Relaxed structures: PdAuAgIn

In PdAuAgIn, every Pd atom was replaced by Cu, Sn or Pt. Each began in the structure of PdAuAgIn, and the atoms and the lattice relaxed within its symmetry.

PdAuAgIn (P42/mmc), relaxed in WC (Quantum ESPRESSO):
{"group": "P4_2/mmc", "cell": {"a": 4.137, "c": 7.964}, "sites": [["Ag", "2f", 0.5, 0.5, 0.25], ["Au", "2d", 0, 0.5, 0.5], ["In", "2c", 0, 0.5, 0], ["Pd", "2e", 0, 0, 0.25]]}

PdAuAgIn (P42/mmc), relaxed in OFR2 (VASP):
{"group": "P4_2/mmc", "cell": {"a": 4.135, "c": 7.971}, "sites": [["Ag", "2f", 0.5, 0.5, 0.25], ["Au", "2d", 0, 0.5, 0.5], ["In", "2c", 0, 0.5, 0], ["Pd", "2e", 0, 0, 0.25]]}

PdAuAgIn (P42/mmc), relaxed in r2SCAN+SOC (our DFT code):
{"group": "P4_2/mmc", "cell": {"a": 4.136, "c": 8.111}, "sites": [["Ag", "2f", 0.5, 0.5, 0.25], ["Au", "2d", 0, 0.5, 0.5], ["In", "2c", 0, 0.5, 0], ["Pd", "2e", 0, 0, 0.25]]}

PdAuAgIn (P42/mmc), relaxed in HSE06 (our DFT code) (doubtful: the k-mesh, or the interpolation on it, may be too coarse):
{"group": "P4_2/mmc", "cell": {"a": 4.259, "c": 7.749}, "sites": [["Ag", "2f", 0.5, 0.5, 0.25], ["Au", "2d", 0, 0.5, 0.5], ["In", "2c", 0, 0.5, 0], ["Pd", "2e", 0, 0, 0.25]]}

PdAuAgIn (P42/mmc), relaxed in optB88-vdW (SIESTA):
{"group": "P4_2/mmc", "cell": {"a": 4.226, "c": 8.162}, "sites": [["Ag", "2f", 0.5, 0.5, 0.25], ["Au", "2d", 0, 0.5, 0.5], ["In", "2c", 0, 0.5, 0], ["Pd", "2e", 0, 0, 0.25]]}

CuAuAgIn (P42/mmc), relaxed in PBEsol (our DFT code):
{"group": "P4_2/mmc", "cell": {"a": 3.984, "c": 8.312}, "sites": [["Ag", "2f", 0.5, 0.5, 0.25], ["Au", "2d", 0, 0.5, 0.5], ["Cu", "2e", 0, 0, 0.25], ["In", "2c", 0, 0.5, 0]]}

CuAuAgIn (P42/mmc), relaxed in r2SCAN+SOC (our DFT code):
{"group": "P4_2/mmc", "cell": {"a": 4.003, "c": 8.414}, "sites": [["Ag", "2f", 0.5, 0.5, 0.25], ["Au", "2d", 0, 0.5, 0.5], ["Cu", "2e", 0, 0, 0.25], ["In", "2c", 0, 0.5, 0]]}

CuAuAgIn (P42/mmc), relaxed in HSE06 (our DFT code):
{"group": "P4_2/mmc", "cell": {"a": 4.038, "c": 8.426}, "sites": [["Ag", "2f", 0.5, 0.5, 0.25], ["Au", "2d", 0, 0.5, 0.5], ["Cu", "2e", 0, 0, 0.25], ["In", "2c", 0, 0.5, 0]]}

SnAuAgIn (P42/mmc), unstable to distortion according to a learned potential, relaxed in PBEsol (our DFT code):
{"group": "P4_2/mmc", "cell": {"a": 4.223, "c": 9.17}, "sites": [["Ag", "2f", 0.5, 0.5, 0.25], ["Au", "2d", 0, 0.5, 0.5], ["In", "2c", 0, 0.5, 0], ["Sn", "2e", 0, 0, 0.25]]}

SnAuAgIn (P42/mmc), unstable to distortion according to a learned potential, relaxed in r2SCAN+SOC (our DFT code):
{"group": "P4_2/mmc", "cell": {"a": 4.332, "c": 8.888}, "sites": [["Ag", "2f", 0.5, 0.5, 0.25], ["Au", "2d", 0, 0.5, 0.5], ["In", "2c", 0, 0.5, 0], ["Sn", "2e", 0, 0, 0.25]]}

SnAuAgIn (P42/mmc), unstable to distortion according to a learned potential, relaxed in HSE06 (our DFT code):
{"group": "P4_2/mmc", "cell": {"a": 4.371, "c": 8.859}, "sites": [["Ag", "2f", 0.5, 0.5, 0.25], ["Au", "2d", 0, 0.5, 0.5], ["In", "2c", 0, 0.5, 0], ["Sn", "2e", 0, 0, 0.25]]}

PtAuAgIn (P42/mmc), relaxed in PBEsol (our DFT code):
{"group": "P4_2/mmc", "cell": {"a": 4.14, "c": 7.947}, "sites": [["Ag", "2f", 0.5, 0.5, 0.25], ["Au", "2d", 0, 0.5, 0.5], ["In", "2c", 0, 0.5, 0], ["Pt", "2e", 0, 0, 0.25]]}

PtAuAgIn (P42/mmc), relaxed in WC (Quantum ESPRESSO):
{"group": "P4_2/mmc", "cell": {"a": 4.148, "c": 7.956}, "sites": [["Ag", "2f", 0.5, 0.5, 0.25], ["Au", "2d", 0, 0.5, 0.5], ["In", "2c", 0, 0.5, 0], ["Pt", "2e", 0, 0, 0.25]]}

PtAuAgIn (P42/mmc), relaxed in OFR2 (VASP):
{"group": "P4_2/mmc", "cell": {"a": 4.145, "c": 7.969}, "sites": [["Ag", "2f", 0.5, 0.5, 0.25], ["Au", "2d", 0, 0.5, 0.5], ["In", "2c", 0, 0.5, 0], ["Pt", "2e", 0, 0, 0.25]]}

PtAuAgIn (P42/mmc), relaxed in r2SCAN+SOC (our DFT code):
{"group": "P4_2/mmc", "cell": {"a": 4.169, "c": 7.999}, "sites": [["Ag", "2f", 0.5, 0.5, 0.25], ["Au", "2d", 0, 0.5, 0.5], ["In", "2c", 0, 0.5, 0], ["Pt", "2e", 0, 0, 0.25]]}

PtAuAgIn (P42/mmc), relaxed in HSE06 (our DFT code) (doubtful: the k-mesh, or the interpolation on it, may be too coarse):
{"group": "P4_2/mmc", "cell": {"a": 4.126, "c": 8.226}, "sites": [["Ag", "2f", 0.5, 0.5, 0.25], ["Au", "2d", 0, 0.5, 0.5], ["In", "2c", 0, 0.5, 0], ["Pt", "2e", 0, 0, 0.25]]}

PtAuAgIn (P42/mmc), relaxed in optB88-vdW (SIESTA):
{"group": "P4_2/mmc", "cell": {"a": 4.266, "c": 8.028}, "sites": [["Ag", "2f", 0.5, 0.5, 0.25], ["Au", "2d", 0, 0.5, 0.5], ["In", "2c", 0, 0.5, 0], ["Pt", "2e", 0, 0, 0.25]]}

CuAuAgIn (P42/mmc), held on the lattice of PdAuAgIn, relaxed in r2SCAN (our DFT code):
{"group": "P4_2/mmc", "cell": {"a": 4.163, "c": 8.032}, "sites": [["Ag", "2f", 0.5, 0.5, 0.25], ["Au", "2d", 0, 0.5, 0.5], ["Cu", "2e", 0, 0, 0.25], ["In", "2c", 0, 0.5, 0]]}

CuAuAgIn (P42/mmc), held on the lattice of PdAuAgIn, relaxed in PBEsol (our DFT code):
{"group": "P4_2/mmc", "cell": {"a": 4.132, "c": 7.938}, "sites": [["Ag", "2f", 0.5, 0.5, 0.25], ["Au", "2d", 0, 0.5, 0.5], ["Cu", "2e", 0, 0, 0.25], ["In", "2c", 0, 0.5, 0]]}

CuAuAgIn (P42/mmc), held on the lattice of PdAuAgIn, relaxed in r2SCAN+SOC (our DFT code):
{"group": "P4_2/mmc", "cell": {"a": 4.136, "c": 8.112}, "sites": [["Ag", "2f", 0.5, 0.5, 0.25], ["Au", "2d", 0, 0.5, 0.5], ["Cu", "2e", 0, 0, 0.25], ["In", "2c", 0, 0.5, 0]]}

CuAuAgIn (P42/mmc), held on the lattice of PdAuAgIn, relaxed in HSE06 (our DFT code) (doubtful: a control may not isolate what it is meant to, or may not be quite as described):
{"group": "P4_2/mmc", "cell": {"a": 4.178, "c": 8.044}, "sites": [["Ag", "2f", 0.5, 0.5, 0.25], ["Au", "2d", 0, 0.5, 0.5], ["Cu", "2e", 0, 0, 0.25], ["In", "2c", 0, 0.5, 0]]}
